HfNbTi2C4 (Pmm2)

The starting structure is that of HfC (Fm-3m), with 1/2 of the Hf replaced by Ti and 1/4 of the Hf replaced by Nb in one ordered arrangement.

How was it computed?
The geometry is from r2SCAN (our DFT code, 500 eV cutoff) under symmetry constraints. Values from PBEsol (our DFT code) follow a separate relaxation.

Computing times, on virtual CPUs of a shared AMD EPYC server
Method | k-points | One run
r2SCAN (our DFT code) | 11×8×6 | 88 s on 1 CPU
r2SCAN (VASP) | 11×8×6 | not given
PBEsol (our DFT code) | 11×8×6 | 71 s on 1 CPU
r2SCAN+SOC (our DFT code) | 11×8×6 | 2.9 min on 2 CPUs
HSE06 (our DFT code) | 9×7×5 | 2.3 min on 4 CPUs
One run is the wall time to compute the 8-atom cell from scratch, at fixed geometry with those k-points, plus any analysis of its bands, orbitals and charges, which differs between methods.

The formation energy's elemental references include diamond-cubic C. The resistivity is only the part that phonons cause in a perfect, ordered crystal, by the Boltzmann equation with harmonic phonons and no thermal expansion. In tests, half of 74 compounds measured 1.1 to 2 times r2SCAN's value, or 1.2 to 2.1 times PBEsol's, in part from their defects. A quarter measured more, carbides often several times as much, and a few about a third less than was computed. Spin-orbit coupling is left out, and can matter with Hf: in tests with Ta, W, Re, Ir and Pt, leaving it out put the resistivity 4 to 36% low. The mean over directions is the inverse of the mean conductivity, and is near a polycrystal's value.

Where are the atoms?
The crystal is orthorhombic (Pmm2). Its primitive cell in extended XYZ format, in Å:
8
Lattice="3.1474 0 0 0 4.4553 0 0 0 6.2875" pbc="T T T"
C 0 2.228 0.024
C 1.574 0 4.772
C 0 2.228 3.129
C 1.574 0 1.509
Ti 0 0 0.015
Ti 1.574 2.228 1.545
Nb 1.574 2.228 4.747
Hf 0 0 3.12

What does the calculation predict?
Property | Method and value
Formation energy (eV/atom) | r2SCAN gives −0.980, PBEsol gives −0.870
Volume per atom (Å³) | r2SCAN gives 11.02, PBEsol gives 10.78
Resistivity from phonons at 300 K (mean over directions), in μΩ cm | PBEsol gives 17.4
Bulk modulus (GPa) | PBEsol gives 274

It has no band gap in r2SCAN, and the states at the Fermi level are mainly Ti d, C p and Nb d. It has none in HSE06 either.

What is known of its stability?
At 0 K, PBEsol finds no imaginary vibration in a supercell of 192 atoms.